Computed properties of InB3N2As2 (R3m)

InB3N2As2 was derived from GaB3N2As2 (R3m; itself made from BN by substitution) by replacing Ga by In.

PBEsol: plane-wave DFT (VASP), gave the structure
PET-OMat-S: machine-learned potential, relaxed for itself

Computing times, on virtual CPUs of a shared server
Method | k-points | One run
PBEsol (VASP) | 13×13×13 | 3.1 min on 4 CPUs
LAK (VASP) | 13×13×13 | 12 min on 4 CPUs
PET-OMat-S | n/a | under 1 s on 1 CPU
One run is the wall time to compute the 8-atom cell from scratch, at fixed geometry with those k-points, plus any analysis of its bands, orbitals and charges, which differs between methods.

A machine-learned potential finds that this structure, once disturbed, distorts and gains at least 275 meV per atom. The density of states is a broadened average over interpolated bands, and can be 20% or more from the value at the Fermi level itself.

Trigonal, R3m (No. 160, hexagonal axes), with a = 3.255 Å, c = 32.036 Å
B 3a (0, 0, 0.9996), 3a (0, 0, 0.7528), 3a (0, 0, 0.2435)
N 3a (0, 0, 0.4332), 3a (0, 0, 0.1962)
In 3a (0, 0, 0.5005)
As 3a (0, 0, 0.6888), 3a (0, 0, 0.9356)

Property | Method and value
Formation energy (eV/atom) | PBEsol gives 0.148, PET-OMat-S gives 0.187
Volume per atom (Å³) | PBEsol gives 12.25, PET-OMat-S gives 12.57
Density of states at E_F (states/eV per atom) | PBEsol gives 0.09

It has no band gap in PBEsol. The tight-binding model GFN1-xTB has no result, as it relaxes the crystal to another structure.

At 0 K, PET-OMat-S finds it unstable, with imaginary vibration at the zone centre (down to 48i cm⁻¹). In PBEsol it is unstable against its elements.